Relaxed structures: IrSiTe

Films of IrSiTe with (100) faces were cut to different thicknesses. Each has the bulk's composition, and bare surfaces. Indices refer to the conventional cell of the ordered crystal (P21/c). The in-plane lattice was held at the bulk's, and all atoms relaxed.

The (100) surface of IrSiTe (P21/c), 5.8 Å film, relaxed in HSE06 (VASP):
12
Lattice="6.259 0 0 0 6.3312 0 0 0 16.9104" pbc="T T F"
Te 5.59 0.554 6.342
Te 3.798 3.719 6.342
Ir 0.023 2.914 7.299
Ir 3.107 6.08 7.299
Si 2.205 2.028 7.607
Si 0.925 5.194 7.607
Si 5.334 2.373 9.303
Si 4.054 5.539 9.303
Ir 3.152 1.487 9.611
Ir 6.236 4.653 9.611
Te 0.669 0.682 10.569
Te 2.461 3.848 10.569

The (100) surface of IrSiTe (P21/c), 5.8 Å film, relaxed in PBEsol (VASP):
12
Lattice="6.2643 0 0 0 6.3411 0 0 0 16.9104" pbc="T T F"
Te 5.559 0.565 6.378
Te 3.838 3.736 6.378
Ir 0.008 2.909 7.308
Ir 3.124 6.08 7.308
Si 2.18 1.99 7.573
Si 0.952 5.161 7.573
Si 5.312 2.418 9.338
Si 4.084 5.589 9.338
Ir 3.14 1.499 9.602
Ir 6.257 4.669 9.602
Te 0.706 0.672 10.533
Te 2.426 3.843 10.533

The (100) surface of IrSiTe (P21/c), 5.8 Å film, relaxed in r2SCAN (VASP):
12
Lattice="6.2913 0 0 0 6.3657 0 0 0 16.9104" pbc="T T F"
Te 5.615 0.551 6.322
Te 3.822 3.734 6.322
Ir 0.026 2.904 7.304
Ir 3.119 6.087 7.304
Si 2.213 2.003 7.582
Si 0.933 5.186 7.582
Si 5.359 2.422 9.329
Si 4.078 5.605 9.329
Ir 3.172 1.521 9.606
Ir 6.265 4.704 9.606
Te 0.676 0.692 10.589
Te 2.469 3.874 10.589

The (100) surface of IrSiTe (P21/c), 11.5 Å film, relaxed in HSE06 (VASP):
24
Lattice="6.259 0 0 0 6.3312 0 0 0 22.6732" pbc="T T F"
Te 5.607 0.541 6.358
Te 3.782 3.707 6.358
Ir 0.043 2.901 7.289
Ir 3.087 6.066 7.289
Si 2.217 2.008 7.618
Si 0.913 5.173 7.618
Si 5.326 2.311 9.279
Si 4.062 5.476 9.279
Ir 3.216 1.339 9.684
Ir 6.172 4.505 9.684
Te 0.744 0.606 10.399
Te 2.385 3.771 10.399
Te 3.874 1.248 12.274
Te 5.515 4.413 12.274
Ir 0.087 0.515 12.989
Ir 3.043 3.68 12.989
Si 0.933 2.708 13.394
Si 2.197 5.874 13.394
Si 4.043 3.011 15.055
Si 5.346 6.177 15.055
Ir 6.216 2.118 15.385
Ir 3.172 5.284 15.385
Te 2.477 1.312 16.315
Te 0.652 4.478 16.315

The (100) surface of IrSiTe (P21/c), 11.5 Å film, relaxed in PBEsol (VASP):
24
Lattice="6.2643 0 0 0 6.3411 0 0 0 22.6732" pbc="T T F"
Te 5.577 0.553 6.392
Te 3.819 3.724 6.392
Ir 0.043 2.906 7.295
Ir 3.089 6.077 7.295
Si 2.208 1.986 7.598
Si 0.925 5.156 7.598
Si 5.316 2.312 9.282
Si 4.08 5.482 9.282
Ir 3.214 1.334 9.684
Ir 6.182 4.505 9.684
Te 0.745 0.601 10.4
Te 2.387 3.772 10.4
Te 3.877 1.255 12.273
Te 5.52 4.426 12.273
Ir 0.082 0.522 12.989
Ir 3.05 3.693 12.989
Si 0.948 2.715 13.391
Si 2.184 5.886 13.391
Si 4.057 3.041 15.075
Si 5.34 6.212 15.075
Ir 6.221 2.121 15.378
Ir 3.176 5.292 15.378
Te 2.445 1.303 16.281
Te 0.687 4.473 16.281

The (100) surface of IrSiTe (P21/c), 11.5 Å film, relaxed in r2SCAN (VASP):
24
Lattice="6.2913 0 0 0 6.3657 0 0 0 22.6732" pbc="T T F"
Te 5.637 0.526 6.295
Te 3.799 3.709 6.295
Ir 0.053 2.884 7.262
Ir 3.093 6.067 7.262
Si 2.232 1.979 7.569
Si 0.914 5.162 7.569
Si 5.352 2.328 9.257
Si 4.084 5.511 9.257
Ir 3.237 1.351 9.658
Ir 6.2 4.534 9.658
Te 0.744 0.614 10.397
Te 2.402 3.797 10.397
Te 3.889 1.25 12.276
Te 5.548 4.432 12.276
Ir 0.092 0.513 13.015
Ir 3.054 3.696 13.015
Si 0.939 2.719 13.416
Si 2.207 5.901 13.416
Si 4.06 3.067 15.105
Si 5.377 6.25 15.105
Ir 6.238 2.162 15.411
Ir 3.198 5.345 15.411
Te 2.492 1.338 16.378
Te 0.654 4.521 16.378

The (100) surface of IrSiTe (P21/c), 17.3 Å film, relaxed in HSE06 (VASP):
36
Lattice="6.259 0 0 0 6.3312 0 0 0 28.436" pbc="T T F"
Te 5.607 0.538 6.352
Te 3.781 3.703 6.352
Ir 0.043 2.896 7.283
Ir 3.087 6.062 7.283
Si 2.217 2.005 7.613
Si 0.913 5.17 7.613
Si 5.327 2.306 9.274
Si 4.062 5.472 9.274
Ir 3.217 1.335 9.678
Ir 6.172 4.501 9.678
Te 0.746 0.603 10.398
Te 2.384 3.769 10.398
Te 3.872 1.213 12.266
Te 5.517 4.378 12.266
Ir 0.09 0.476 12.988
Ir 3.04 3.641 12.988
Si 0.925 2.669 13.384
Si 2.205 5.835 13.384
Si 4.055 2.968 15.052
Si 5.334 6.133 15.052
Ir 6.169 1.996 15.448
Ir 3.219 5.161 15.448
Te 2.387 1.259 16.17
Te 0.742 4.424 16.17
Te 5.513 1.868 18.038
Te 3.875 5.034 18.038
Ir 3.042 1.136 18.758
Ir 0.087 4.302 18.758
Si 0.932 0.165 19.162
Si 2.197 3.331 19.162
Si 4.042 0.467 20.823
Si 5.346 3.632 20.823
Ir 3.172 2.74 21.153
Ir 6.216 5.906 21.153
Te 0.652 1.933 22.084
Te 2.478 5.099 22.084

The (100) surface of IrSiTe (P21/c), 17.3 Å film, relaxed in PBEsol (VASP):
36
Lattice="6.2643 0 0 0 6.3411 0 0 0 28.436" pbc="T T F"
Te 5.576 0.551 6.388
Te 3.82 3.722 6.388
Ir 0.043 2.903 7.291
Ir 3.089 6.074 7.291
Si 2.207 1.983 7.594
Si 0.925 5.154 7.594
Si 5.317 2.311 9.279
Si 4.079 5.481 9.279
Ir 3.215 1.334 9.68
Ir 6.182 4.504 9.68
Te 0.748 0.601 10.398
Te 2.384 3.771 10.398
Te 3.877 1.217 12.267
Te 5.519 4.388 12.267
Ir 0.091 0.48 12.991
Ir 3.042 3.651 12.991
Si 0.935 2.671 13.385
Si 2.197 5.842 13.385
Si 4.067 2.975 15.051
Si 5.329 6.145 15.051
Ir 6.174 1.995 15.445
Ir 3.223 5.166 15.445
Te 2.387 1.258 16.169
Te 0.745 4.429 16.169
Te 5.516 1.875 18.038
Te 3.88 5.045 18.038
Ir 3.049 1.142 18.756
Ir 0.083 4.312 18.756
Si 0.947 0.164 19.157
Si 2.185 3.335 19.157
Si 4.057 0.492 20.842
Si 5.339 3.663 20.842
Ir 3.175 2.743 21.145
Ir 6.221 5.913 21.145
Te 0.688 1.924 22.048
Te 2.444 5.095 22.048

The (100) surface of IrSiTe (P21/c), 17.3 Å film, relaxed in r2SCAN (VASP):
36
Lattice="6.2913 0 0 0 6.3657 0 0 0 28.436" pbc="T T F"
Te 5.638 0.513 6.263
Te 3.799 3.696 6.263
Ir 0.054 2.87 7.231
Ir 3.092 6.053 7.231
Si 2.232 1.966 7.537
Si 0.914 5.149 7.537
Si 5.355 2.315 9.226
Si 4.082 5.498 9.226
Ir 3.238 1.34 9.626
Ir 6.199 4.522 9.626
Te 0.748 0.603 10.367
Te 2.398 3.786 10.367
Te 3.89 1.207 12.241
Te 5.547 4.389 12.241
Ir 0.098 0.467 12.985
Ir 3.048 3.65 12.985
Si 0.928 2.672 13.38
Si 2.218 5.854 13.38
Si 4.073 2.996 15.056
Si 5.364 6.179 15.056
Ir 6.193 2.018 15.451
Ir 3.244 5.201 15.451
Te 2.401 1.278 16.195
Te 0.744 4.461 16.195
Te 5.544 1.882 18.069
Te 3.893 5.065 18.069
Ir 3.053 1.145 18.81
Ir 0.093 4.328 18.81
Si 0.936 0.169 19.21
Si 2.209 3.352 19.21
Si 4.059 0.518 20.899
Si 5.378 3.701 20.899
Ir 3.2 2.797 21.205
Ir 6.237 5.98 21.205
Te 0.654 1.971 22.173
Te 2.492 5.154 22.173
